Relaxed structures: Hf4TiS2Se8

In Hf4TiS2Se8, every Ti atom was replaced by Zr or Pt. Each began in the structure of Hf4TiS2Se8, and the atoms and the lattice relaxed within its symmetry.

Hf4ZrS2Se8 (P3m1), relaxed in PBE+D3(BJ):
{"group": "P3m1", "cell": {"a": 3.698, "c": 30.075}, "sites": [["Hf", "1a", 0, 0, 0.2035], ["Hf", "1a", 0, 0, 0.3999], ["Hf", "1a", 0, 0, 0.5962], ["Hf", "1a", 0, 0, 0.7991], ["S", "1b", "1/3", "2/3", 0.4469], ["S", "1c", "2/3", "1/3", 0.3529], ["Se", "1b", "1/3", "2/3", 0.055], ["Se", "1b", "1/3", "2/3", 0.2565], ["Se", "1b", "1/3", "2/3", 0.6493], ["Se", "1b", "1/3", "2/3", 0.8521], ["Se", "1c", "2/3", "1/3", 0.1505], ["Se", "1c", "2/3", "1/3", 0.5432], ["Se", "1c", "2/3", "1/3", 0.746], ["Se", "1c", "2/3", "1/3", 0.9476], ["Zr", "1a", 0, 0, 0.0013]]}

Hf4PtS2Se8 (P3m1), relaxed in PBE+D3(BJ):
{"group": "P3m1", "cell": {"a": 3.697, "c": 29.238}, "sites": [["Hf", "1a", 0, 0, 0.1951], ["Hf", "1a", 0, 0, 0.397], ["Hf", "1a", 0, 0, 0.5991], ["Hf", "1a", 0, 0, 0.8075], ["Pt", "1a", 0, 0, 0.0013], ["S", "1b", "1/3", "2/3", 0.4454], ["S", "1c", "2/3", "1/3", 0.3486], ["Se", "1b", "1/3", "2/3", 0.0464], ["Se", "1b", "1/3", "2/3", 0.2496], ["Se", "1b", "1/3", "2/3", 0.6537], ["Se", "1b", "1/3", "2/3", 0.8623], ["Se", "1c", "2/3", "1/3", 0.1403], ["Se", "1c", "2/3", "1/3", 0.5445], ["Se", "1c", "2/3", "1/3", 0.753], ["Se", "1c", "2/3", "1/3", 0.9562]]}
